Relaxed structures: La2TaN3O

One point defect at a time was put into La2TaN3O: N vacancy (next to 2 Ta); Ta vacancy; Ta interstitial. The perfect cell has 35 atoms. Its lattice was held, and the atoms relaxed.

A neutral N vacancy (next to 2 Ta) in La2TaN3O (Immm), 35-atom cell, spin-polarized, relaxed in r2SCAN:
{"group": "C2/m", "cell": {"a": 12.629, "b": 12.844, "c": 8.947, "beta": 134.24}, "sites": [["La", "4h", 0, 0.3507, 0.5], ["La", "8j", 0.0949, 0.1485, 0.8977], ["La", "8j", 0.1942, 0.3513, 0.289], ["N", "4h", 0, 0.1651, 0.5], ["N", "4i", 0.1041, 0.5, 0.4087], ["N", "4i", 0.2046, 0, 0.7967], ["N", "8j", 0.0877, 0.3366, 0.8882], ["N", "8j", 0.1817, 0.1618, 0.2696], ["O", "2b", 0, 0.5, 0], ["O", "4i", 0.0916, 0, 0.3856], ["O", "4i", 0.2078, 0.5, 0.8109], ["Ta", "2c", 0, 0, 0.5], ["Ta", "4i", 0.1041, 0.5, 0.9053], ["Ta", "4i", 0.2058, 0, 0.309]]}

A neutral N vacancy (next to 2 Ta) in La2TaN3O (Immm), 35-atom cell, spin-polarized, relaxed in PBEsol:
{"group": "C2/m", "cell": {"a": 12.558, "b": 12.741, "c": 8.897, "beta": 134.2}, "sites": [["La", "4h", 0, 0.3518, 0.5], ["La", "8j", 0.0946, 0.1487, 0.8964], ["La", "8j", 0.1936, 0.352, 0.2881], ["N", "4h", 0, 0.1659, 0.5], ["N", "4i", 0.1052, 0.5, 0.4095], ["N", "4i", 0.2054, 0, 0.7964], ["N", "8j", 0.0851, 0.3361, 0.8846], ["N", "8j", 0.1781, 0.1621, 0.2636], ["O", "2b", 0, 0.5, 0], ["O", "4i", 0.09, 0, 0.3834], ["O", "4i", 0.2086, 0.5, 0.8119], ["Ta", "2c", 0, 0, 0.5], ["Ta", "4i", 0.1035, 0.5, 0.9042], ["Ta", "4i", 0.2047, 0, 0.3072]]}

A neutral Ta vacancy in La2TaN3O (Immm), 35-atom cell, spin-polarized, relaxed in r2SCAN:
{"group": "C2/m", "cell": {"a": 12.629, "b": 12.844, "c": 8.947, "beta": 134.24}, "sites": [["La", "4g", 0, 0.3567, 0], ["La", "8j", 0.0907, 0.1435, 0.3692], ["La", "8j", 0.2121, 0.3552, 0.8132], ["N", "2c", 0, 0, 0.5], ["N", "4g", 0, 0.1819, 0], ["N", "4i", 0.1006, 0.5, 0.9011], ["N", "4i", 0.2041, 0, 0.3081], ["N", "8j", 0.0885, 0.3359, 0.3792], ["N", "8j", 0.212, 0.163, 0.8241], ["O", "2d", 0, 0.5, 0.5], ["O", "4i", 0.1002, 0, 0.8968], ["O", "4i", 0.1984, 0.5, 0.2972], ["Ta", "4i", 0.1064, 0.5, 0.4105], ["Ta", "4i", 0.1951, 0, 0.7963]]}

A neutral Ta interstitial in La2TaN3O (Immm), 35-atom cell, relaxed in r2SCAN:
36
Lattice="7.9716 -4.0619 0 5.9787 2.031 -6.4218 5.9787 2.031 6.4218" pbc="T T T"
La 12.102 0.139 -4.62
La 7.997 0.184 -4.615
N 13.999 -1.867 -4.345
Ta 7.972 -2.031 -2.343
N 15.943 -0.165 -2.217
N 3.986 0 -2.204
N 8.144 0.084 -2.157
N 11.957 0.165 -2.217
La 10.776 -1.892 -2.023
La 9.965 2.031 -1.954
La 14.129 -1.951 -1.915
N 7.972 -2.031 -0.274
O 13.95 0 -0.264
O 1.969 0.028 -0.092
O 6.003 -0.028 -0.092
Ta 8.028 -0.007 -0.093
N 12.052 -2.014 0.046
Ta 3.986 0 0.007
N 15.849 2.014 0.046
N 7.986 2.019 0.098
N 11.943 2.043 0.098
O 10.043 -0.029 0.205
O 17.857 0.029 0.205
Ta 12.05 0.025 0.269
Ta 15.851 -0.025 0.269
La 9.82 -2.17 1.802
La 5.954 1.847 1.807
La 9.965 2.031 1.783
N 3.986 0 2.047
N 7.923 -0.164 2.077
N 12.506 0.017 2.208
N 15.395 -0.017 2.208
N 5.806 1.947 4.265
La 11.146 -0.139 4.399
La 7.793 -0.08 4.507
Ta 13.894 -2.024 6.328

A neutral Ta interstitial in La2TaN3O (Immm), 35-atom cell, relaxed in PBEsol:
36
Lattice="7.9262 -4.0422 0 5.9447 2.0211 -6.3703 5.9447 2.0211 6.3703" pbc="T T T"
La 12.029 0.146 -4.586
La 7.959 0.204 -4.585
N 13.932 -1.843 -4.308
Ta 7.926 -2.021 -2.369
N 15.86 -0.17 -2.189
N 3.963 0 -2.194
N 8.12 0.079 -2.151
N 11.882 0.17 -2.189
La 10.716 -1.87 -2.001
La 14.043 -1.939 -1.888
La 9.908 2.021 -1.935
N 7.926 -2.021 -0.282
O 13.871 0 -0.299
O 1.956 0.028 -0.111
O 5.97 -0.028 -0.111
Ta 7.989 -0.011 -0.088
Ta 3.963 0 -0.021
N 11.98 -2.002 0.056
N 7.938 2.006 0.104
N 11.878 2.036 0.104
N 15.761 2.002 0.056
O 9.988 -0.032 0.224
O 17.754 0.032 0.224
Ta 11.986 0.025 0.278
Ta 15.755 -0.025 0.278
La 9.768 -2.167 1.784
La 5.912 1.817 1.785
La 9.908 2.021 1.756
N 3.963 0 2.041
N 7.865 -0.178 2.062
N 12.498 0.023 2.211
N 15.244 -0.023 2.211
N 5.751 1.942 4.22
La 11.081 -0.151 4.369
La 7.754 -0.082 4.483
Ta 13.808 -2.01 6.283
